Tetragonal ZrV4IrGa2 from first principles

This crystal was modelled from Ti5IrGa2 (I4/mmm) by replacing Ti by Zr, then replacing 80% of the Zr by V in an ordered pattern.

Our DFT code relaxed the cell in r2SCAN, with our DFT code's soft PAW datasets, plane waves to 500 eV, Gaussian smearing of 0.1 eV. That geometry also served for the hybrid HSE06 (our DFT code) and the hybrid HSEsol (our DFT code). A copy was also relaxed with PBEsol (our DFT code).

Computing times, on virtual CPUs of a shared Intel Xeon server
Method | k-points | One run
r2SCAN (our DFT code) | 8×8×8 | 70 s on 1 CPU
r2SCAN (VASP) | 8×8×8 | not given
PBEsol (our DFT code) | 8×8×8 | 51 s on 1 CPU
r2SCAN+rVV10 (our DFT code) | 8×8×8 | 45 s on 1 CPU
HSE06 (our DFT code) | 7×7×7 | 57 s on 6 CPUs
HSEsol (our DFT code) | 7×7×7 | 60 s on 6 CPUs
PBEsol+DMFT (w2dynamics) | 8×8×8 | not given
One run is the wall time to compute the 8-atom cell from scratch, at fixed geometry with those k-points, plus any analysis of its bands, orbitals and charges, which differs between methods. DMFT's k-points and times are for primitive cells, which can have fewer atoms, and one run covers its bands and all the iterations of its loop.

HSE06 tends to make a metal's bands too wide and its moments too large, so a GGA is often nearer to measurement. HSEsol tends to make a metal's bands too wide and its moments too large, so a GGA is often nearer to measurement. HSEsol is HSE06's screened hybrid on PBEsol in place of PBE. The density of states is a broadened average over interpolated bands, and can be 20% or more from the value at the Fermi level itself.

{"space_group": "I4/mmm (No. 139)", "abc_angstrom": [4.577, 4.577, 11.079], "angles": [90, 90, 90], "sites": [["Zr", "2a", 0, 0, 0], ["V", "8g", 0, 0.5, 0.1323], ["Ga", "4e", 0, 0, 0.2547], ["Ir", "2b", 0, 0, 0.5]]}

Method | Formation energy (eV/atom) | Volume per atom (Å³) | Density of states within 0.4 eV of E_F (states/eV per atom)
r2SCAN | −0.189 | 14.51 | 0.99
HSE06 | n/a | n/a | 0.68
PBEsol | −0.182 | 14.24 | 1.11
HSEsol | n/a | n/a | 0.69

It has no band gap in r2SCAN, and the states at the Fermi level are mainly V d. It has none in HSE06 or HSEsol either. The machine-learned potential SevenNet-0 has no result, as its cell changes shape by over a third as it relaxes. Dynamical mean-field theory (PBEsol+DMFT in w2dynamics; U = 4.9 eV and J = 0.64 eV on V d) describes the paramagnet at 600 K. Such results depend on U and J. The paramagnet is a Fermi liquid. It has a mass enhancement of 1.4 and no large unscreened d moment.

Its r2SCAN energy of mixing from Zr5IrGa2 and V5IrGa2 in the I4/mmm structure is +107 meV/atom.